Crystal record: Tb4Mn3C6 (R-3m)

The starting structure is that of Ce4Fe3B6 (R-3m), with Ce replaced by Tb, Fe replaced by Mn, and B replaced by C.

Method
VASP relaxed the atoms and the lattice in PBE, with PBE PAW potentials (C, Mn_pv, Tb_3), a 520 eV cutoff, Gaussian smearing of 0.1 eV and 6×6×6 k-points along the computed cell's own vectors. The spins are collinear and spin–orbit coupling is left out, so no moment has an orbital part. An atom's moment is the part within a sphere round it, so the atoms' moments needn't add up to the cell's. In a test, such moments on V to Ni lay typically 0.2 to 0.4 μB from measured ordered moments. In a test, a search of spin orders like the one below ended with antiparallel spins for three in four known antiferromagnets, and with parallel ones for seven in eight ferromagnets.

Computing times, on virtual CPUs of a shared server
Method | k-points | Work | Runs | Total CPU time
PBE (VASP) | 6×6×6 | 1 cell of 13 atoms, relaxed | 7 | 14 h
A total includes any relaxation, mostly from another method's geometry, and further runs for band edges, spin states, other properties or references, whose cells and meshes can differ.

A machine-learned potential finds that the relaxed structure, once disturbed, distorts and gains about 153 meV per atom or more. The 4f electrons of Tb are frozen in the core, as in Tb³⁺, so no computed moment includes theirs. By Hund's rules the free ion has 9 μB, from spin and orbit together, and a crystal's field can lower that. The PBE formation energy is against the pure elements, each relaxed by the same method, and has no fitted corrections. In a test on known compounds, such values lay typically 0.05 eV per atom from measured enthalpies, and over 0.18 in one case of ten.

Structure
The crystal is trigonal (R-3m). Its 13-atom cell in JSON:
{"lattice_angstrom": [[-5.3348, 0.0, 0.0], [2.6674, -4.6201, 0.0], [2.6674, 1.54, 7.2998]], "species": ["C", "C", "C", "C", "C", "C", "Mn", "Mn", "Mn", "Tb", "Tb", "Tb", "Tb"], "fractional": [[0.7246, 0.5, 0.5], [0.2754, 0.7754, 0.5], [0.0, 0.2246, 0.5], [0.7246, 0.2246, 0.5], [0.0, 0.7754, 0.5], [0.2754, 0.5, 0.5], [0.0, 0.0, 0.0], [0.7541, 0.8771, 0.6312], [0.2459, 0.1229, 0.3688], [0.504, 0.752, 0.2559], [0.496, 0.248, 0.7441], [0.1954, 0.5977, 0.7931], [0.8046, 0.4023, 0.2069]]}

Spin moments in μB, without the 4f electrons of Tb, in the same order of atoms:
PBE: 0.00 0.00 0.00 0.00 0.00 0.00 3.81 −0.27 −0.27 −0.17 −0.17 −0.24 −0.24

Results
Net spin moment of the 13-atom cell, without the 4f electrons of Tb: PBE gives 2.34 μB
Formation energy: PBE gives 0.438 eV/atom
Volume: PBE gives 13.84 Å³ per atom

In PBE the state given has antiparallel spins that don't cancel, and no gap or one of under 0.1 eV. Its spins started with sizes of 4 μB on Mn. The crystal was first relaxed from a start with parallel spins, and two other patterns of signs were then tried at that geometry. The first state is the one given. The nearest other had antiparallel spins that cancel, and lay 12 meV per atom of Mn above it. An order that wasn't tried may lie lower. The relaxation kept the symmetry of the atoms and their starting spins. Any distortions of under 0.02 Å were then averaged out.

As the formation energy is positive, the crystal is unstable against its elements in this method.